Relaxed structures: NaPN2

Biaxial strain was applied to NaPN2 in the (001) plane. Positive strain is tensile. The atoms and the rest of the lattice relaxed, so that the only stress is the imposed one.

NaPN2 (I-42d), relaxed in PBE (SIESTA):
{"group": "I-42d", "cell": {"a": 5.031, "c": 7.052}, "sites": [["N", "8d", 0.1299, 0.75, 0.125], ["Na", "4b", 0, 0, 0.5], ["P", "4a", 0, 0, 0]]}

NaPN2 (I-42d), -0.8% biaxial strain in the (001) plane, relaxed in PBEsol (VASP):
{"group": "I-42d", "cell": {"a": 4.927, "c": 7.081}, "sites": [["N", "8d", 0.1273, 0.75, 0.125], ["Na", "4b", 0, 0, 0.5], ["P", "4a", 0, 0, 0]]}

NaPN2 (I-42d), -0.8% biaxial strain in the (001) plane, relaxed in PBE (SIESTA):
{"group": "I-42d", "cell": {"a": 4.991, "c": 7.123}, "sites": [["N", "8d", 0.1309, 0.75, 0.125], ["Na", "4b", 0, 0, 0.5], ["P", "4a", 0, 0, 0]]}

NaPN2 (I-42d), -1.6% biaxial strain in the (001) plane, relaxed in PBEsol (VASP):
{"group": "I-42d", "cell": {"a": 4.887, "c": 7.153}, "sites": [["N", "8d", 0.1283, 0.75, 0.125], ["Na", "4b", 0, 0, 0.5], ["P", "4a", 0, 0, 0]]}

NaPN2 (I-42d), -1.6% biaxial strain in the (001) plane, relaxed in PBE (SIESTA):
{"group": "I-42d", "cell": {"a": 4.95, "c": 7.194}, "sites": [["N", "8d", 0.1318, 0.75, 0.125], ["Na", "4b", 0, 0, 0.5], ["P", "4a", 0, 0, 0]]}

NaPN2 (I-42d), -2.4% biaxial strain in the (001) plane, relaxed in PBEsol (VASP):
{"group": "I-42d", "cell": {"a": 4.847, "c": 7.227}, "sites": [["N", "8d", 0.1293, 0.75, 0.125], ["Na", "4b", 0, 0, 0.5], ["P", "4a", 0, 0, 0]]}

NaPN2 (I-42d), -2.4% biaxial strain in the (001) plane, relaxed in PBE (SIESTA):
{"group": "I-42d", "cell": {"a": 4.91, "c": 7.269}, "sites": [["N", "8d", 0.1325, 0.75, 0.125], ["Na", "4b", 0, 0, 0.5], ["P", "4a", 0, 0, 0]]}

NaPN2 (I-42d), -2.4% biaxial strain in the (001) plane, other dimensions held, relaxed in PBEsol (VASP):
{"group": "I-42d", "cell": {"a": 4.847, "c": 7.011}, "sites": [["N", "8d", 0.1334, 0.75, 0.125], ["Na", "4b", 0, 0, 0.5], ["P", "4a", 0, 0, 0]]}

NaPN2 (I-42d), -2.4% biaxial strain in the (001) plane, other dimensions held, relaxed in PBE (SIESTA):
{"group": "I-42d", "cell": {"a": 4.91, "c": 7.052}, "sites": [["N", "8d", 0.1363, 0.75, 0.125], ["Na", "4b", 0, 0, 0.5], ["P", "4a", 0, 0, 0]]}
